Computed properties of Ca2MoFeSi2 (P-4m2)

The starting structure is that of LaMnSi (P4/nmm), with Mn replaced by equal parts of Mo and Fe and La replaced by Ca in one ordered arrangement.

Method
We optimised the atoms and lattice with plane-wave PBEsol in GPAW, keeping the symmetry. We then ran r2SCAN+rVV10 (VASP) on the result. For comparison we relaxed it with the machine-learned potential SevenNet-0.

Computing times, on virtual CPUs of a shared server
Method | k-points | One run
PBEsol (GPAW) | 9×9×5 | 4.5 min on 2 CPUs
r2SCAN+rVV10 (VASP) | 9×9×5 | not given
SevenNet-0 | n/a | under 1 s on 1 CPU
One run is the wall time to compute the 6-atom cell from scratch, at fixed geometry with those k-points, plus any analysis of its bands, orbitals and charges, which differs between methods.

The density of states is a broadened average over interpolated bands, and can be 20% or more from the value at the Fermi level itself. Bulk Ca2MoFeSi2 was computed with parallel spins. At its relaxed geometry under PBEsol, the lower of two antiparallel starts ends within 15 meV per magnetic atom, so the true order is left open. The k-mesh alone can make changes of about 3% in the density of states, so its trend here is hardly resolved.

Structure
data_Ca2MoFeSi2
_symmetry_space_group_name_H-M 'P-4m2'
_symmetry_Int_Tables_number 115
_cell_length_a 3.927
_cell_length_b 3.927
_cell_length_c 7.594
_cell_angle_alpha 90
_cell_angle_beta 90
_cell_angle_gamma 90
loop_
_atom_site_label
_atom_site_fract_x
_atom_site_fract_y
_atom_site_fract_z
Si1 0.5 0 0.1997
Ca1 0 0.5 0.3373
Fe1 0 0 0
Mo1 0.5 0.5 0

Properties
Formation energy (eV/atom): PBEsol gives −0.337, SevenNet-0 gives −0.415
Spin moment per atom (μB): PBEsol gives 0.38, r2SCAN+rVV10 gives 0.37
Volume per atom (Å³): PBEsol gives 19.52, SevenNet-0 gives 20.60
Bulk modulus (GPa): SevenNet-0 gives 43
Density of states at E_F (states/eV per atom): PBEsol gives 0.67, r2SCAN+rVV10 gives 0.47

It has no band gap in PBEsol, and the states at the Fermi level are mainly Mo d and Fe d.

Stability
At 0 K, SevenNet-0 finds no imaginary vibration in a supercell of 24 atoms.